Relaxed structures: TlGaSeTe

The amount of As in a sheet of TlGaSeTe was varied, by putting it in place of one Te atom in cells of 36 and 16 atoms. In each cell the atoms and the in-plane lattice relaxed.

A sheet of TlGaSeTe, relaxed in PBEsol (GPAW):
4
Lattice="4.0347 0 0 -2.0174 3.4942 0 0 0 18.3044" pbc="T T F"
Se 0 2.329 6.519
Ga 2.017 1.165 7.563
Tl 2.017 1.165 10.167
Te 0 2.329 11.772

As substituting for Te in a sheet of TlGaSeTe, 11.1% As, relaxed in PBEsol (GPAW):
36
Lattice="11.9604 0 0 -5.9802 10.3581 0 0 0 18.3044" pbc="T T F"
Se 0 2.302 6.492
Se 3.985 2.303 6.493
Se 7.976 2.303 6.493
Se -1.993 5.752 6.493
Se 1.993 5.752 6.493
Se 5.98 5.754 6.502
Se -3.989 9.208 6.493
Se 0 9.207 6.489
Se 3.989 9.208 6.493
Ga 5.98 1.16 7.54
Ga -2.001 8.052 7.54
Ga 2.001 8.052 7.54
Ga 1.989 1.153 7.6
Ga 9.971 1.153 7.6
Ga 0 4.599 7.6
Ga 3.983 4.602 7.554
Ga 7.977 4.602 7.554
Ga 5.98 8.06 7.554
Tl 5.98 1.152 10.141
Tl -1.995 8.056 10.141
Tl 1.995 8.056 10.141
Tl 1.825 1.248 10.202
Tl 10.136 1.248 10.202
Tl 0 4.409 10.202
Tl 3.976 4.597 10.16
Tl 7.985 4.597 10.16
Tl 5.98 8.069 10.16
As 0 2.302 11.789
Te 3.974 2.284 11.795
Te 7.986 2.284 11.795
Te -1.972 5.752 11.795
Te 1.972 5.752 11.795
Te 5.98 5.754 11.799
Te -3.978 9.227 11.795
Te 0 9.207 11.798
Te 3.978 9.227 11.795

As substituting for Te in a sheet of TlGaSeTe, 25% As, relaxed in PBEsol (GPAW):
16
Lattice="7.86 0 0 -3.93 6.8069 0 0 0 18.3044" pbc="T T F"
Se 0 2.269 6.457
Se 3.93 2.266 6.466
Se -1.963 5.674 6.466
Se 1.963 5.674 6.466
Ga 3.93 4.538 7.536
Ga 1.963 1.136 7.581
Ga 5.897 1.136 7.581
Ga 0 4.536 7.581
Tl 3.93 4.538 10.144
Tl 1.814 1.222 10.179
Tl 6.046 1.222 10.179
Tl 0 4.363 10.179
Te 3.93 2.244 11.82
As 0 2.269 11.811
Te -1.944 5.685 11.82
Te 1.944 5.685 11.82
